Relaxed structures: HgZn3S2Se2

In HgZn3S2Se2, every Zn atom was replaced by Be, Mg or Pb. Each began in the structure of HgZn3S2Se2, and the atoms and the lattice relaxed within its symmetry.

HgZn3S2Se2 (Pmm2), relaxed in BEEF-vdW (VASP):
{"group": "Pmm2", "cell": {"a": 4.04, "b": 4.066, "c": 11.661}, "sites": [["Hg", "1c", 0.5, 0, 0.8815], ["S", "1d", 0.5, 0.5, 0.0226], ["S", "1d", 0.5, 0.5, 0.4927], ["Se", "1a", 0, 0, 0.2567], ["Se", "1a", 0, 0, 0.7277], ["Zn", "1b", 0, 0.5, 0.1327], ["Zn", "1b", 0, 0.5, 0.6049], ["Zn", "1c", 0.5, 0, 0.3812]]}

HgZn3S2Se2 (Pmm2), relaxed in rSCAN (VASP):
{"group": "Pmm2", "cell": {"a": 3.96, "b": 3.986, "c": 11.441}, "sites": [["Hg", "1c", 0.5, 0, 0.8816], ["S", "1d", 0.5, 0.5, 0.022], ["S", "1d", 0.5, 0.5, 0.4927], ["Se", "1a", 0, 0, 0.2564], ["Se", "1a", 0, 0, 0.7281], ["Zn", "1b", 0, 0.5, 0.1326], ["Zn", "1b", 0, 0.5, 0.6055], ["Zn", "1c", 0.5, 0, 0.3811]]}

HgZn3S2Se2 (Pmm2), relaxed in LDA (CP2K):
{"group": "Pmm2", "cell": {"a": 3.909, "b": 3.933, "c": 11.253}, "sites": [["Hg", "1c", 0.5, 0, 0.8818], ["S", "1d", 0.5, 0.5, 0.0211], ["S", "1d", 0.5, 0.5, 0.4931], ["Se", "1a", 0, 0, 0.2562], ["Se", "1a", 0, 0, 0.7289], ["Zn", "1b", 0, 0.5, 0.1317], ["Zn", "1b", 0, 0.5, 0.6056], ["Zn", "1c", 0.5, 0, 0.3817]]}

HgBe3S2Se2 (Pmm2), relaxed in rSCAN (VASP):
{"group": "Pmm2", "cell": {"a": 3.643, "b": 3.678, "c": 10.903}, "sites": [["Be", "1b", 0, 0.5, 0.1445], ["Be", "1b", 0, 0.5, 0.5932], ["Be", "1c", 0.5, 0, 0.381], ["Hg", "1c", 0.5, 0, 0.8817], ["S", "1d", 0.5, 0.5, 0.0431], ["S", "1d", 0.5, 0.5, 0.4864], ["Se", "1a", 0, 0, 0.2628], ["Se", "1a", 0, 0, 0.7073]]}

HgMg3S2Se2 (Pmm2), relaxed in rSCAN (VASP):
{"group": "Pmm2", "cell": {"a": 4.153, "b": 4.163, "c": 11.615}, "sites": [["Hg", "1c", 0.5, 0, 0.8815], ["Mg", "1b", 0, 0.5, 0.1247], ["Mg", "1b", 0, 0.5, 0.6117], ["Mg", "1c", 0.5, 0, 0.3814], ["S", "1d", 0.5, 0.5, 0.0121], ["S", "1d", 0.5, 0.5, 0.4967], ["Se", "1a", 0, 0, 0.2532], ["Se", "1a", 0, 0, 0.7386]]}

HgPb3S2Se2 (Pmm2), unstable to distortion according to a learned potential, relaxed in r2SCAN (our DFT code):
{"group": "Pmm2", "cell": {"a": 4.279, "b": 5.959, "c": 8.693}, "sites": [["Hg", "1b", 0, 0.5, 0.1377], ["Pb", "1b", 0, 0.5, 0.6562], ["Pb", "1c", 0.5, 0, 0.435], ["Pb", "1c", 0.5, 0, 0.9445], ["S", "1d", 0.5, 0.5, 0.4467], ["S", "1d", 0.5, 0.5, 0.9751], ["Se", "1a", 0, 0, 0.2013], ["Se", "1a", 0, 0, 0.7035]]}

HgPb3S2Se2 (Pmm2), unstable to distortion according to a learned potential, relaxed in PBEsol (our DFT code):
{"group": "Pmm2", "cell": {"a": 4.187, "b": 5.88, "c": 8.483}, "sites": [["Hg", "1b", 0, 0.5, 0.1544], ["Pb", "1b", 0, 0.5, 0.6642], ["Pb", "1c", 0.5, 0, 0.4391], ["Pb", "1c", 0.5, 0, 0.9468], ["S", "1d", 0.5, 0.5, 0.4364], ["S", "1d", 0.5, 0.5, 0.9625], ["Se", "1a", 0, 0, 0.1977], ["Se", "1a", 0, 0, 0.6988]]}

HgPb3S2Se2 (Pmm2), unstable to distortion according to a learned potential, relaxed in BEEF-vdW (VASP):
{"group": "Pmm2", "cell": {"a": 4.353, "b": 6.044, "c": 8.828}, "sites": [["Hg", "1b", 0, 0.5, 0.141], ["Pb", "1b", 0, 0.5, 0.658], ["Pb", "1c", 0.5, 0, 0.4352], ["Pb", "1c", 0.5, 0, 0.9428], ["S", "1d", 0.5, 0.5, 0.4491], ["S", "1d", 0.5, 0.5, 0.969], ["Se", "1a", 0, 0, 0.2013], ["Se", "1a", 0, 0, 0.7037]]}

HgPb3S2Se2 (Pmm2), unstable to distortion according to a learned potential, relaxed in rSCAN (VASP):
{"group": "Pmm2", "cell": {"a": 4.267, "b": 5.941, "c": 8.62}, "sites": [["Hg", "1b", 0, 0.5, 0.1423], ["Pb", "1b", 0, 0.5, 0.6599], ["Pb", "1c", 0.5, 0, 0.4371], ["Pb", "1c", 0.5, 0, 0.9453], ["S", "1d", 0.5, 0.5, 0.4456], ["S", "1d", 0.5, 0.5, 0.9692], ["Se", "1a", 0, 0, 0.1996], ["Se", "1a", 0, 0, 0.7009]]}

HgPb3S2Se2 (Pmm2), unstable to distortion according to a learned potential, relaxed in LDA (CP2K):
{"group": "Pmm2", "cell": {"a": 4.116, "b": 5.794, "c": 8.334}, "sites": [["Hg", "1b", 0, 0.5, 0.1649], ["Pb", "1b", 0, 0.5, 0.6695], ["Pb", "1c", 0.5, 0, 0.4373], ["Pb", "1c", 0.5, 0, 0.9438], ["S", "1d", 0.5, 0.5, 0.4331], ["S", "1d", 0.5, 0.5, 0.9592], ["Se", "1a", 0, 0, 0.1961], ["Se", "1a", 0, 0, 0.6961]]}
